Relaxed structures: Sc3InAl2N6

In Sc3InAl2N6, one Sc atom in 12 (site 2 of 3) was replaced by Mg, Ca or Pb. All runs used one cell of 48 atoms, in which the atoms and the lattice relaxed.

Sc3InAl2N6 (Pm), relaxed in r2SCAN+rVV10:
{"group": "Pm", "cell": {"a": 5.347, "b": 3.1, "c": 7.611, "beta": 90.4}, "sites": [["Al", "1a", 0, 0, 0.992], ["Al", "1b", 0.163, 0.5, 0.6754], ["In", "1a", 0.3337, 0, 0.3334], ["N", "1a", 0.004, 0, 0.5138], ["N", "1a", 0.3127, 0, 0.8289], ["N", "1a", 0.683, 0, 0.1578], ["N", "1b", 0.151, 0.5, 0.1473], ["N", "1b", 0.4939, 0.5, 0.5135], ["N", "1b", 0.8529, 0.5, 0.8383], ["Sc", "1a", 0.6691, 0, 0.6709], ["Sc", "1b", 0.4955, 0.5, 0.9963], ["Sc", "1b", 0.8413, 0.5, 0.3324]]}

Sc3InAl2N6 (Pm), relaxed in HSE06:
{"group": "Pm", "cell": {"a": 5.346, "b": 3.099, "c": 7.604, "beta": 90.41}, "sites": [["Al", "1a", 0.0003, 0, 0.9917], ["Al", "1b", 0.1629, 0.5, 0.6755], ["In", "1a", 0.3335, 0, 0.3343], ["N", "1a", 0.0036, 0, 0.5132], ["N", "1a", 0.3133, 0, 0.8291], ["N", "1a", 0.6821, 0, 0.1581], ["N", "1b", 0.1516, 0.5, 0.1479], ["N", "1b", 0.4946, 0.5, 0.5134], ["N", "1b", 0.8524, 0.5, 0.8381], ["Sc", "1a", 0.6694, 0, 0.6706], ["Sc", "1b", 0.495, 0.5, 0.9967], ["Sc", "1b", 0.8415, 0.5, 0.3315]]}

Sc3InAl2N6 (Pm), relaxed in LC-ωPBE:
{"group": "Pm", "cell": {"a": 5.323, "b": 3.086, "c": 7.568, "beta": 90.38}, "sites": [["Al", "1a", 0.0002, 0, 0.9925], ["Al", "1b", 0.1628, 0.5, 0.6753], ["In", "1a", 0.3332, 0, 0.3342], ["N", "1a", 0.0043, 0, 0.5126], ["N", "1a", 0.3137, 0, 0.829], ["N", "1a", 0.681, 0, 0.1586], ["N", "1b", 0.153, 0.5, 0.1494], ["N", "1b", 0.4946, 0.5, 0.5118], ["N", "1b", 0.8519, 0.5, 0.838], ["Sc", "1a", 0.6693, 0, 0.6703], ["Sc", "1b", 0.4951, 0.5, 0.9966], ["Sc", "1b", 0.841, 0.5, 0.3317]]}

Mg substituting for Sc (site 2 of 3) in Sc3InAl2N6 (Pm), 1 in 12, relaxed in r2SCAN:
48
Lattice="5.3478 6.2027 -0.0187 5.3478 -6.2027 -0.0187 -5.3215 0 -7.5996" pbc="T T T"
Al 0.024 -3.101 -7.557
Sc -2.628 -1.55 -7.582
Sc 2.72 -1.551 -7.601
Al 0.029 0.012 -7.58
Al 5.372 0 -7.576
Sc -2.613 1.551 -7.584
Sc 2.704 1.551 -7.623
Al 0.029 3.089 -7.58
N 0.804 -4.652 -6.387
N 0.806 -1.554 -6.389
N 0.806 1.551 -6.39
N 0.806 4.655 -6.389
N -1.653 -3.1 -6.312
N -1.646 -0.002 -6.309
N 3.694 -0.001 -6.331
N -1.646 3.103 -6.309
Al 4.497 -1.542 -5.156
Sc 1.778 -3.116 -5.097
Al -0.85 -1.559 -5.137
Sc 1.782 -0.004 -5.119
Sc 7.125 0.014 -5.115
Al -0.865 1.551 -5.133
Al 4.501 1.551 -5.138
Sc 1.782 3.105 -5.119
N 5.321 -0.009 -3.953
N 2.763 -4.652 -3.946
N -0.026 -3.093 -3.934
N 2.714 -1.551 -3.921
N -0.005 -0.003 -3.912
N 2.715 1.551 -3.926
N -0.005 3.104 -3.912
N 2.714 4.652 -3.921
In 3.559 -3.107 -2.553
Sc 6.208 -1.518 -2.554
In 3.595 0.013 -2.552
In 8.907 0.005 -2.571
In 3.595 3.088 -2.552
Sc 0.86 -1.583 -2.535
Sc 0.86 1.551 -2.536
Mg 6.212 1.551 -2.535
N 7.046 -3.104 -1.226
N 1.698 0.003 -1.207
N 7.056 -0.016 -1.215
N 7.056 3.118 -1.215
N 4.547 -4.652 -1.133
N 4.548 -1.55 -1.136
N 4.544 1.551 -1.133
N 4.548 4.652 -1.136

Mg substituting for Sc (site 2 of 3) in Sc3InAl2N6 (Pm), 1 in 12, relaxed in PBEsol:
48
Lattice="5.3239 6.1874 -0.0226 5.3239 -6.1874 -0.0226 -5.2921 0 -7.575" pbc="T T T"
Sc -2.61 -1.547 -7.56
Sc 2.714 -1.547 -7.582
Al 0.038 0.009 -7.56
Al 5.357 0 -7.562
Sc -2.596 1.547 -7.562
Sc 2.7 1.547 -7.604
Al 0.038 3.084 -7.56
Al 0.033 -3.094 -7.539
N 0.812 -4.641 -6.368
N 0.815 -1.55 -6.37
N 0.815 1.547 -6.371
N 0.815 4.644 -6.37
N -1.65 -3.093 -6.296
N -1.642 -0.002 -6.292
N 3.674 -0.001 -6.318
N -1.642 3.096 -6.292
Sc 1.772 -6.174 -5.088
Sc 1.772 -3.107 -5.088
Al -0.848 -1.555 -5.118
Al 4.476 -1.539 -5.14
Sc 1.777 -0.004 -5.11
Al -0.859 1.547 -5.116
Al 4.478 1.547 -5.125
Sc 1.777 3.098 -5.11
N 2.751 -4.641 -3.942
N -0.021 -3.082 -3.923
N 2.7 -1.548 -3.918
N 0.004 -0.003 -3.898
N 5.303 -0.011 -3.945
N 2.701 1.547 -3.923
N 0.004 3.097 -3.898
N 2.7 4.641 -3.918
Sc 6.183 -1.516 -2.556
In 8.869 0.005 -2.567
In 3.545 -3.099 -2.544
Sc 0.859 -1.578 -2.534
In 3.576 0.012 -2.544
Sc 0.859 1.547 -2.536
Mg 6.188 1.547 -2.539
In 3.576 3.082 -2.544
N 7.013 -3.097 -1.227
N 1.689 0.003 -1.205
N 7.026 -0.02 -1.214
N 7.026 3.114 -1.214
N 4.532 -4.641 -1.128
N 4.534 -1.547 -1.131
N 4.526 1.547 -1.128
N 4.534 4.641 -1.131

Mg substituting for Sc (site 2 of 3) in Sc3InAl2N6 (Pm), 1 in 12, relaxed in r2SCAN+rVV10:
48
Lattice="5.3369 6.1917 -0.0187 5.3369 -6.1917 -0.0187 -5.3105 0 -7.5863" pbc="T T T"
Sc -2.623 -1.548 -7.568
Sc 2.714 -1.548 -7.587
Al 0.03 0.012 -7.568
Al 5.361 0 -7.564
Sc -2.608 1.548 -7.571
Sc 2.699 1.548 -7.609
Al 0.03 3.084 -7.568
Al 0.025 -3.096 -7.545
N 0.803 -4.644 -6.376
N 0.805 -1.551 -6.378
N 0.805 1.548 -6.378
N 0.805 4.647 -6.378
N -1.651 -3.095 -6.301
N -1.643 -0.002 -6.297
N 3.686 -0.001 -6.319
N -1.643 3.098 -6.297
Sc 1.775 -6.177 -5.089
Sc 1.775 -3.11 -5.089
Al -0.85 -1.556 -5.126
Al 4.487 -1.54 -5.145
Sc 1.779 -0.004 -5.111
Al -0.863 1.548 -5.122
Al 4.491 1.548 -5.127
Sc 1.779 3.1 -5.111
N 2.756 -4.644 -3.937
N -0.026 -3.088 -3.927
N 2.709 -1.548 -3.913
N -0.006 -0.003 -3.905
N 5.311 -0.008 -3.945
N 2.709 1.548 -3.919
N -0.006 3.099 -3.905
N 2.709 4.644 -3.913
Sc 6.196 -1.515 -2.552
In 8.889 0.006 -2.564
In 3.552 -3.101 -2.546
Sc 0.86 -1.581 -2.534
In 3.587 0.013 -2.545
Sc 0.859 1.548 -2.535
Mg 6.2 1.548 -2.534
In 3.587 3.083 -2.545
N 7.031 -3.099 -1.224
N 1.695 0.003 -1.206
N 7.041 -0.016 -1.213
N 7.041 3.111 -1.213
N 4.538 -4.644 -1.13
N 4.539 -1.548 -1.133
N 4.535 1.548 -1.132
N 4.539 4.644 -1.133

Mg substituting for Sc (site 2 of 3) in Sc3InAl2N6 (Pm), 1 in 12, relaxed in HSE06:
48
Lattice="5.3317 6.1879 -0.0188 5.3317 -6.1879 -0.0188 -5.3052 0 -7.5861" pbc="T T T"
Sc -2.616 -1.546 -7.571
Sc 2.715 -1.548 -7.59
Al 0.03 0.012 -7.567
Al 5.355 -0.001 -7.564
Sc -2.603 1.547 -7.573
Sc 2.698 1.547 -7.613
Al 0.03 3.082 -7.567
Al 0.024 -3.093 -7.545
N 0.805 -4.641 -6.376
N 0.808 -1.55 -6.377
N 0.808 1.547 -6.377
N 0.808 4.644 -6.377
N -1.654 -3.093 -6.301
N -1.646 -0.002 -6.296
N 3.678 -0.001 -6.32
N -1.646 3.096 -6.296
Sc 1.771 -3.108 -5.087
Al -0.851 -1.554 -5.126
Al 4.481 -1.54 -5.145
Sc 1.777 -0.004 -5.109
Sc 7.103 0.014 -5.106
Al -0.865 1.547 -5.122
Al 4.483 1.547 -5.129
Sc 1.777 3.098 -5.109
N 2.751 -4.641 -3.938
N -0.028 -3.083 -3.927
N 2.7 -1.547 -3.91
N -0.005 -0.003 -3.901
N 5.303 -0.011 -3.946
N 2.702 1.547 -3.916
N -0.005 3.097 -3.901
N 2.7 4.641 -3.91
In 3.548 -3.1 -2.552
In 3.586 0.014 -2.551
In 8.879 0.006 -2.571
In 3.586 3.08 -2.551
Sc 0.859 -1.579 -2.527
Sc 6.191 -1.515 -2.546
Sc 0.858 1.547 -2.528
Mg 6.194 1.547 -2.528
N 7.032 -3.097 -1.227
N 1.7 0.003 -1.208
N 7.043 -0.018 -1.215
N 7.043 3.112 -1.215
N 4.532 -4.641 -1.135
N 4.534 -1.546 -1.137
N 4.528 1.547 -1.131
N 4.534 4.64 -1.137

Ca substituting for Sc (site 2 of 3) in Sc3InAl2N6 (Pm), 1 in 12, relaxed in r2SCAN:
48
Lattice="5.3646 6.2348 -0.0188 5.3646 -6.2348 -0.0188 -5.3382 0 -7.6406" pbc="T T T"
Sc 2.719 1.559 -7.652
Al 0.022 -3.116 -7.602
Sc -2.624 -1.557 -7.616
Sc 2.741 -1.561 -7.635
Al 0.027 0.002 -7.601
Al 5.387 -0.002 -7.621
Sc -2.639 1.559 -7.614
Al 0.027 3.115 -7.601
N 0.794 -4.676 -6.418
N -1.664 -3.123 -6.355
N 0.811 -1.559 -6.424
N 3.701 0.005 -6.373
N 0.809 1.559 -6.415
N 0.811 4.676 -6.424
N -1.646 -0.013 -6.333
N -1.646 3.13 -6.333
Al -0.845 -1.57 -5.165
Al 4.519 -1.547 -5.183
Al -0.867 1.559 -5.157
Al 4.494 1.559 -5.211
Sc 1.789 -3.108 -5.147
Sc -3.576 -0.009 -5.128
Sc 1.786 0 -5.142
Sc 1.786 3.118 -5.142
N 2.825 -4.676 -4.022
N -0.057 -3.033 -4.006
N 5.308 -0.084 -4.025
N 2.707 -1.561 -3.933
N 0.008 0.004 -3.921
N 2.735 1.559 -3.948
N 0.008 3.113 -3.921
N 2.707 4.679 -3.933
In 3.576 -3.12 -2.572
Sc 6.233 -1.565 -2.557
In 3.6 0.005 -2.567
In 8.941 0.003 -2.59
Ca 6.231 1.559 -2.608
In 3.6 3.112 -2.567
Sc 0.869 -1.552 -2.539
Sc 0.862 1.559 -2.545
N 7.065 -3.127 -1.228
N 7.106 -0.066 -1.177
N 1.7 0.01 -1.209
N 7.106 3.183 -1.177
N 4.557 -4.676 -1.143
N 4.566 -1.557 -1.142
N 4.5 1.559 -1.077
N 4.566 4.674 -1.142

Ca substituting for Sc (site 2 of 3) in Sc3InAl2N6 (Pm), 1 in 12, relaxed in PBEsol:
48
Lattice="5.3385 6.2178 -0.0238 5.3385 -6.2178 -0.0238 -5.305 0 -7.6123" pbc="T T T"
Al 0.032 -3.107 -7.581
Sc -2.603 -1.551 -7.59
Sc 2.736 -1.558 -7.614
Al 0.039 0.001 -7.582
Al 5.371 -0.002 -7.605
Sc -2.621 1.554 -7.588
Sc 2.716 1.554 -7.63
Al 0.039 3.108 -7.582
N 0.805 -4.663 -6.397
N 0.821 -1.554 -6.403
N 3.68 0.004 -6.358
N 0.82 1.554 -6.395
N 0.821 4.663 -6.403
N -1.659 -3.113 -6.335
N -1.641 -0.011 -6.314
N -1.641 3.12 -6.314
Al 4.495 -1.548 -5.168
Al 4.474 1.554 -5.19
Sc 1.783 -3.101 -5.135
Al -0.844 -1.561 -5.144
Sc -3.555 -0.008 -5.111
Sc 1.783 -0.001 -5.132
Al -0.857 1.554 -5.14
Sc 1.783 3.11 -5.132
N 2.807 -4.663 -4.015
N -0.047 -3.027 -3.989
N 5.291 -0.082 -4.013
N 2.695 -1.557 -3.931
N 0.017 0.005 -3.908
N 2.72 1.554 -3.943
N 0.017 3.104 -3.908
N 2.695 4.666 -3.931
In 3.557 -3.113 -2.563
Sc 6.206 -1.562 -2.561
In 3.581 0.004 -2.558
In 8.896 0.004 -2.587
Ca 6.202 1.554 -2.606
In 3.581 3.105 -2.558
Sc 0.868 -1.547 -2.537
Sc 0.861 1.554 -2.543
N 7.03 -3.119 -1.232
N 7.07 -0.067 -1.181
N 1.691 0.01 -1.208
N 7.07 3.176 -1.181
N 4.541 -4.663 -1.138
N 4.549 -1.553 -1.139
N 4.484 1.554 -1.073
N 4.549 4.662 -1.139

Ca substituting for Sc (site 2 of 3) in Sc3InAl2N6 (Pm), 1 in 12, relaxed in r2SCAN+rVV10:
48
Lattice="5.3532 6.2234 -0.019 5.3532 -6.2234 -0.019 -5.3265 0 -7.6266" pbc="T T T"
Al 0.023 -3.11 -7.589
Sc -2.619 -1.553 -7.602
Sc 2.735 -1.559 -7.621
Al 0.028 0.002 -7.59
Al 5.376 -0.002 -7.608
Sc -2.634 1.556 -7.599
Sc 2.713 1.556 -7.638
Al 0.028 3.11 -7.59
N 0.794 -4.668 -6.407
N 0.81 -1.556 -6.413
N 3.692 0.005 -6.361
N 0.809 1.556 -6.403
N 0.81 4.667 -6.413
N -1.661 -3.116 -6.342
N -1.643 -0.012 -6.321
N -1.643 3.124 -6.321
Al -0.845 -1.565 -5.153
Al 4.508 -1.546 -5.172
Al 4.485 1.556 -5.198
Sc 1.786 -3.104 -5.138
Sc -3.567 -0.008 -5.119
Sc 1.784 -0.001 -5.134
Al -0.864 1.556 -5.146
Sc 1.784 3.112 -5.134
N 2.818 -4.668 -4.013
N -0.057 -3.029 -3.998
N 5.296 -0.083 -4.017
N 2.702 -1.559 -3.926
N 0.007 0.004 -3.915
N 2.729 1.556 -3.94
N 0.007 3.107 -3.915
N 2.702 4.67 -3.926
In 3.568 -3.115 -2.564
Sc 6.221 -1.562 -2.556
In 3.592 0.005 -2.56
In 8.921 0.003 -2.583
Ca 6.219 1.556 -2.605
In 3.592 3.107 -2.56
Sc 0.868 -1.55 -2.538
Sc 0.862 1.556 -2.543
N 7.05 -3.121 -1.227
N 7.089 -0.065 -1.176
N 1.696 0.01 -1.208
N 7.089 3.177 -1.176
N 4.548 -4.668 -1.141
N 4.556 -1.554 -1.14
N 4.491 1.556 -1.076
N 4.556 4.666 -1.14

Ca substituting for Sc (site 2 of 3) in Sc3InAl2N6 (Pm), 1 in 12, relaxed in HSE06:
48
Lattice="5.35 6.2195 -0.0184 5.35 -6.2195 -0.0184 -5.3242 0 -7.6261" pbc="T T T"
Al 0.021 -3.108 -7.588
Sc -2.614 -1.552 -7.605
Sc 2.736 -1.557 -7.623
Al 0.025 0.002 -7.587
Al 5.371 -0.002 -7.606
Sc -2.63 1.555 -7.602
Sc 2.714 1.555 -7.641
Al 0.025 3.107 -7.587
N 0.796 -4.665 -6.405
N 0.813 -1.555 -6.411
N 3.686 0.006 -6.361
N 0.81 1.555 -6.402
N 0.813 4.664 -6.411
N -1.664 -3.116 -6.342
N -1.647 -0.013 -6.32
N -1.647 3.123 -6.32
Al -0.846 -1.566 -5.152
Al 4.504 -1.544 -5.171
Al 4.479 1.555 -5.198
Sc 1.784 -3.101 -5.136
Sc 1.781 0 -5.131
Al -0.868 1.555 -5.144
Sc 1.781 3.11 -5.131
Sc 1.784 6.211 -5.136
N 2.813 -4.665 -4.01
N -0.058 -3.025 -3.995
N 5.292 -0.085 -4.014
N 2.694 -1.557 -3.922
N 0.008 0.005 -3.909
N 2.722 1.555 -3.937
N 0.008 3.105 -3.909
N 2.694 4.667 -3.922
In 3.566 -6.217 -2.57
In 3.566 -3.113 -2.57
In 3.59 0.005 -2.565
Ca 6.213 1.555 -2.6
In 3.59 3.105 -2.565
Sc 6.217 -1.561 -2.548
Sc 0.867 -1.549 -2.53
Sc 0.859 1.555 -2.537
N 7.052 -3.12 -1.228
N 7.095 -0.067 -1.178
N 1.702 0.01 -1.21
N 7.095 3.177 -1.178
N 4.544 -4.665 -1.144
N 4.553 -1.552 -1.143
N 4.485 1.555 -1.079
N 4.553 4.662 -1.143

Pb substituting for Sc (site 2 of 3) in Sc3InAl2N6 (Pm), 1 in 12, spin-polarized, relaxed in r2SCAN:
48
Lattice="5.3978 6.2384 -0.0157 5.3978 -6.2384 -0.0157 -5.3757 0 -7.66" pbc="T T T"
Al 0.024 -3.117 -7.613
Sc -2.636 -1.553 -7.631
Sc 2.762 -1.566 -7.647
Al 0.014 -0.026 -7.578
Al 5.422 -0.002 -7.629
Sc -2.675 1.56 -7.637
Sc 2.756 1.56 -7.64
Al 0.014 3.145 -7.578
N 0.804 -4.679 -6.432
N -1.679 -3.12 -6.372
N 0.814 -1.564 -6.438
N -1.658 -0.017 -6.354
N 3.719 0.001 -6.388
N 0.812 1.56 -6.425
N -1.658 3.136 -6.354
N 0.814 4.683 -6.438
Sc 1.796 -3.114 -5.152
Al -0.852 -1.551 -5.206
Al 4.546 -1.568 -5.222
Al -0.845 1.56 -5.195
Al 4.509 1.56 -5.227
Sc 1.796 6.233 -5.152
Sc 1.798 -0.004 -5.146
Sc 1.798 3.124 -5.146
N 2.905 -4.679 -4.051
N 5.293 -0.091 -4.059
N -0.105 -3.028 -4.044
N 2.692 -1.584 -3.924
N 0.021 -0.006 -3.934
N 2.741 1.56 -3.946
N 0.021 3.125 -3.934
N 2.692 4.704 -3.924
In 3.641 -3.114 -2.588
Sc 6.265 -1.57 -2.559
In -1.757 -0.005 -2.573
In 3.58 -0.015 -2.583
Pb 6.281 1.56 -2.552
In 3.58 3.134 -2.583
Sc 0.867 -1.549 -2.543
Sc 0.868 1.56 -2.55
N 4.574 -4.679 -1.154
N 7.103 -3.13 -1.227
N 4.588 -1.545 -1.153
N 1.705 0.011 -1.212
N 4.588 4.664 -1.153
N 7.152 -0.075 -1.148
N 4.53 1.56 -1.074
N 7.152 3.195 -1.148

Pb substituting for Sc (site 2 of 3) in Sc3InAl2N6 (Pm), 1 in 12, spin-polarized, relaxed in PBEsol:
48
Lattice="5.3742 6.2181 -0.0192 5.3742 -6.2181 -0.0192 -5.3471 0 -7.6356" pbc="T T T"
Al 0.033 -3.106 -7.596
Sc 2.759 -1.564 -7.628
Sc -2.615 -1.545 -7.609
Al 0.027 -0.022 -7.563
Al 5.407 -0.003 -7.615
Sc -2.661 1.555 -7.616
Sc 2.753 1.555 -7.616
Al 0.027 3.131 -7.563
N 0.812 -4.664 -6.415
N -1.677 -3.106 -6.353
N 0.822 -1.558 -6.42
N 3.698 -0.003 -6.373
N 0.822 1.555 -6.405
N 0.822 4.667 -6.42
N -1.658 -0.014 -6.336
N -1.658 3.123 -6.336
Al 4.519 -1.568 -5.206
Al -0.855 -1.541 -5.187
Al -0.837 1.555 -5.18
Al 4.491 1.555 -5.207
Sc 1.789 -3.103 -5.147
Sc -3.585 -0.006 -5.128
Sc 1.795 -0.006 -5.138
Sc 1.795 3.115 -5.138
N 5.276 -0.083 -4.055
N 2.879 -4.664 -4.04
N -0.098 -3.026 -4.036
N 2.679 -1.58 -3.92
N 0.027 -0.005 -3.922
N 2.722 1.555 -3.941
N 0.027 3.115 -3.922
N 2.679 4.689 -3.92
In 3.627 -3.104 -2.577
Sc 6.243 -1.563 -2.561
In -1.747 -0.005 -2.558
In 3.563 -0.014 -2.575
Sc 0.869 1.555 -2.551
Pb 6.26 1.555 -2.555
In 3.563 3.123 -2.575
Sc 0.869 -1.546 -2.542
N 7.07 -3.119 -1.232
N 4.575 -1.538 -1.15
N 1.696 0.01 -1.212
N 4.575 4.647 -1.15
N 4.56 -4.664 -1.148
N 7.122 -0.075 -1.141
N 4.514 1.555 -1.062
N 7.122 3.184 -1.141

Pb substituting for Sc (site 2 of 3) in Sc3InAl2N6 (Pm), 1 in 12, spin-polarized, relaxed in r2SCAN+rVV10:
48
Lattice="5.3858 6.2269 -0.0153 5.3858 -6.2269 -0.0153 -5.3642 0 -7.646" pbc="T T T"
Al 0.023 -3.111 -7.6
Sc 2.754 -1.565 -7.631
Sc -2.632 -1.549 -7.616
Al 0.015 -0.025 -7.566
Al 5.409 -0.003 -7.615
Sc -2.67 1.557 -7.621
Sc 2.748 1.557 -7.626
Al 0.015 3.139 -7.566
N 0.802 -4.67 -6.419
N -1.677 -3.114 -6.36
N 0.813 -1.561 -6.426
N 3.709 0 -6.375
N 0.812 1.557 -6.414
N 0.813 4.674 -6.426
N -1.656 -0.016 -6.342
N -1.656 3.129 -6.342
Al 4.533 -1.568 -5.208
Al -0.853 -1.546 -5.193
Al -0.842 1.557 -5.184
Al 4.496 1.557 -5.214
Sc 1.791 -3.109 -5.143
Sc -3.594 -0.004 -5.128
Sc 1.796 -0.005 -5.139
Sc 1.796 3.119 -5.139
N 5.281 -0.092 -4.05
N 2.897 -4.67 -4.041
N -0.105 -3.022 -4.035
N 2.688 -1.582 -3.917
N 0.02 -0.005 -3.928
N 2.735 1.557 -3.938
N 0.02 3.118 -3.928
N 2.688 4.695 -3.917
In 3.632 -3.109 -2.579
Sc 6.252 -1.566 -2.557
In -1.753 -0.005 -2.564
In 3.572 -0.015 -2.575
Pb 6.268 1.557 -2.551
In 3.572 3.128 -2.575
Sc 0.866 -1.548 -2.542
Sc 0.868 1.557 -2.549
N 4.564 -4.67 -1.151
N 7.087 -3.124 -1.225
N 4.579 -1.542 -1.15
N 1.701 0.011 -1.21
N 4.579 4.656 -1.15
N 7.136 -0.075 -1.146
N 4.521 1.557 -1.072
N 7.136 3.189 -1.146

Pb substituting for Sc (site 2 of 3) in Sc3InAl2N6 (Pm), 1 in 12, spin-polarized, relaxed in HSE06:
48
Lattice="5.3835 6.2241 -0.0166 5.3835 -6.2241 -0.0166 -5.3601 0 -7.6365" pbc="T T T"
Al 0.023 -3.11 -7.59
Sc 2.757 -1.563 -7.627
Sc -2.626 -1.549 -7.611
Al 0.014 -0.026 -7.555
Al 5.407 -0.002 -7.607
Sc -2.664 1.556 -7.614
Sc 2.753 1.556 -7.622
Al 0.014 3.138 -7.555
N 0.807 -4.668 -6.411
N -1.677 -3.113 -6.354
N 0.817 -1.56 -6.419
N 3.707 0.001 -6.371
N 0.816 1.556 -6.406
N 0.817 4.672 -6.419
N -1.657 -0.017 -6.337
N -1.657 3.129 -6.337
Al 4.534 -1.564 -5.205
Al -0.85 -1.548 -5.188
Al -0.841 1.556 -5.177
Al 4.498 1.556 -5.208
Sc 1.79 -3.107 -5.135
Sc 1.794 -0.005 -5.131
Sc 1.794 3.117 -5.131
Sc 1.79 6.219 -5.135
N 2.888 -4.668 -4.035
N -0.099 -3.02 -4.024
N 5.285 -0.092 -4.041
N 2.684 -1.58 -3.912
N 0.023 -0.003 -3.919
N 2.734 1.556 -3.933
N 0.023 3.115 -3.919
N 2.684 4.692 -3.912
In 3.631 -3.108 -2.587
Sc 6.249 -1.566 -2.55
In -1.752 -0.004 -2.57
In 3.573 -0.016 -2.581
In 3.573 3.128 -2.581
Sc 0.865 -1.546 -2.534
Sc 0.867 1.556 -2.539
Pb 6.26 1.556 -2.535
N 4.56 -4.668 -1.156
N 7.091 -3.123 -1.228
N 4.574 -1.542 -1.155
N 7.137 -0.072 -1.152
N 1.707 0.01 -1.211
N 7.137 3.185 -1.152
N 4.574 4.654 -1.155
N 4.517 1.556 -1.077

Pb substituting for Sc (site 2 of 3) in Sc3InAl2N6 (Pm), 1 in 12, spin-polarized, relaxed in LC-ωPBE:
48
Lattice="5.3574 6.1967 -0.0153 5.3574 -6.1967 -0.0153 -5.3358 0 -7.5968" pbc="T T T"
Al 0.022 -3.097 -7.556
Sc 2.737 -1.555 -7.588
Sc -2.621 -1.544 -7.573
Al 5.379 -0.002 -7.571
Sc -2.648 1.549 -7.573
Sc 2.739 1.549 -7.579
Al 0.009 -0.029 -7.516
Al 0.009 3.128 -7.516
N 0.806 -4.647 -6.376
N 0.814 -1.552 -6.385
N 0.811 1.549 -6.374
N 0.814 4.651 -6.385
N -1.672 -3.1 -6.319
N -1.654 -0.017 -6.305
N 3.686 0.002 -6.335
N -1.654 3.115 -6.305
Al 4.51 -1.552 -5.169
Al -0.847 -1.547 -5.154
Al 4.478 1.549 -5.173
Sc 1.783 -3.096 -5.103
Sc 1.785 -0.004 -5.102
Al -0.843 1.549 -5.142
Sc 1.785 3.103 -5.102
Sc 1.783 6.195 -5.103
N 2.874 -4.647 -3.998
N -0.096 -3.008 -3.988
N 5.262 -0.09 -4.003
N 2.676 -1.572 -3.884
N 0.019 -0.003 -3.893
N 2.722 1.549 -3.9
N 0.019 3.102 -3.893
N 2.676 4.67 -3.884
In 3.613 -3.096 -2.572
In -1.744 -0.002 -2.557
In 3.554 -0.018 -2.566
In 3.554 3.116 -2.566
Sc 6.217 -1.558 -2.542
Sc 0.86 -1.541 -2.526
Sc 0.865 1.549 -2.526
Pb 6.225 1.549 -2.503
N 4.532 -4.647 -1.159
N 7.063 -3.107 -1.224
N 4.543 -1.536 -1.159
N 7.106 -0.063 -1.161
N 1.705 0.009 -1.208
N 7.106 3.161 -1.161
N 4.543 4.635 -1.159
N 4.493 1.549 -1.096
